Relaxed structures: Ni4GeSi3

In Ni4GeSi3, one Ge atom in 4 was replaced by As, Sb or Pb. All runs used one cell of 32 atoms, in which the atoms and the lattice relaxed.

As substituting for Ge in Ni4GeSi3 (R3), 1 in 4, relaxed in PBEsol:
{"group": "R3", "cell": {"a": 12.704, "c": 7.963}, "sites": [["As", "3a", 0, 0, 0.1517], ["Ge", "9b", 0.1671, 0.3344, 0.4855], ["Ni", "3a", 0, 0, 0.8347], ["Ni", "9b", 0.0019, 0.5014, 0.8468], ["Ni", "9b", 0.0118, 0.1329, 0.3896], ["Ni", "9b", 0.0119, 0.6297, 0.3859], ["Ni", "9b", 0.0367, 0.2156, 0.719], ["Ni", "9b", 0.1784, 0.4632, 0.7201], ["Si", "9b", 0.0526, 0.3529, 0.9481], ["Si", "9b", 0.0531, 0.8538, 0.9462], ["Si", "9b", 0.1343, 0.1141, 0.613], ["Si", "9b", 0.1454, 0.7002, 0.9504]]}

As substituting for Ge in Ni4GeSi3 (R3), 1 in 4, relaxed in r2SCAN:
{"group": "R3", "cell": {"a": 12.71, "c": 7.967}, "sites": [["As", "3a", 0, 0, 0.1506], ["Ge", "9b", 0.1671, 0.3345, 0.4851], ["Ni", "3a", 0, 0, 0.8358], ["Ni", "9b", 0.0019, 0.5014, 0.8482], ["Ni", "9b", 0.0111, 0.1328, 0.3892], ["Ni", "9b", 0.0115, 0.6293, 0.3857], ["Ni", "9b", 0.0369, 0.2155, 0.7188], ["Ni", "9b", 0.178, 0.4629, 0.7196], ["Si", "9b", 0.053, 0.3527, 0.9481], ["Si", "9b", 0.054, 0.8533, 0.9461], ["Si", "9b", 0.1335, 0.1135, 0.6129], ["Si", "9b", 0.1454, 0.701, 0.9509]]}

Sb substituting for Ge in Ni4GeSi3 (R3), 1 in 4, relaxed in PBEsol:
{"group": "R3", "cell": {"a": 12.77, "c": 8.031}, "sites": [["Ge", "9b", 0.1659, 0.8318, 0.4844], ["Ni", "3a", 0, 0, 0.8319], ["Ni", "9b", 0.0032, 0.5027, 0.8468], ["Ni", "9b", 0.0097, 0.6276, 0.386], ["Ni", "9b", 0.01, 0.1338, 0.3968], ["Ni", "9b", 0.0352, 0.2143, 0.7178], ["Ni", "9b", 0.1738, 0.4573, 0.7166], ["Sb", "3a", 0, 0, 0.1525], ["Si", "9b", 0.0527, 0.3543, 0.9474], ["Si", "9b", 0.0561, 0.8537, 0.9415], ["Si", "9b", 0.1359, 0.1158, 0.6152], ["Si", "9b", 0.1442, 0.7022, 0.9527]]}

Sb substituting for Ge in Ni4GeSi3 (R3), 1 in 4, relaxed in r2SCAN:
{"group": "R3", "cell": {"a": 12.778, "c": 8.036}, "sites": [["Ge", "9b", 0.1659, 0.8319, 0.484], ["Ni", "3a", 0, 0, 0.8331], ["Ni", "9b", 0.0031, 0.5028, 0.8485], ["Ni", "9b", 0.0089, 0.6271, 0.3856], ["Ni", "9b", 0.0092, 0.1331, 0.396], ["Ni", "9b", 0.0354, 0.214, 0.7173], ["Ni", "9b", 0.1731, 0.4572, 0.7164], ["Sb", "3a", 0, 0, 0.1515], ["Si", "9b", 0.0534, 0.3542, 0.9476], ["Si", "9b", 0.0572, 0.8535, 0.9412], ["Si", "9b", 0.1353, 0.1154, 0.6154], ["Si", "9b", 0.1444, 0.7032, 0.953]]}

Pb substituting for Ge in Ni4GeSi3 (R3), 1 in 4, relaxed in PBEsol:
{"group": "R3", "cell": {"a": 12.801, "c": 8.046}, "sites": [["Ge", "9b", 0.0008, 0.5021, 0.1498], ["Ni", "3a", 0, 0, 0.8333], ["Ni", "9b", 0.0056, 0.505, 0.8477], ["Ni", "9b", 0.0071, 0.1346, 0.4041], ["Ni", "9b", 0.0102, 0.6285, 0.3848], ["Ni", "9b", 0.0346, 0.2133, 0.7185], ["Ni", "9b", 0.17, 0.4524, 0.7102], ["Pb", "3a", 0, 0, 0.1566], ["Si", "9b", 0.0538, 0.356, 0.9454], ["Si", "9b", 0.0554, 0.8536, 0.9408], ["Si", "9b", 0.1367, 0.1169, 0.6176], ["Si", "9b", 0.1449, 0.705, 0.9513]]}

Pb substituting for Ge in Ni4GeSi3 (R3), 1 in 4, relaxed in r2SCAN:
{"group": "R3", "cell": {"a": 12.807, "c": 8.062}, "sites": [["Ge", "9b", 0.0011, 0.5022, 0.1493], ["Ni", "3a", 0, 0, 0.8344], ["Ni", "9b", 0.0058, 0.1337, 0.4043], ["Ni", "9b", 0.0061, 0.5054, 0.8494], ["Ni", "9b", 0.0097, 0.6281, 0.3845], ["Ni", "9b", 0.0348, 0.2132, 0.7177], ["Ni", "9b", 0.1691, 0.452, 0.7092], ["Pb", "3a", 0, 0, 0.1563], ["Si", "9b", 0.055, 0.3562, 0.9452], ["Si", "9b", 0.0563, 0.8534, 0.9402], ["Si", "9b", 0.1363, 0.1165, 0.6185], ["Si", "9b", 0.1449, 0.7064, 0.9516]]}
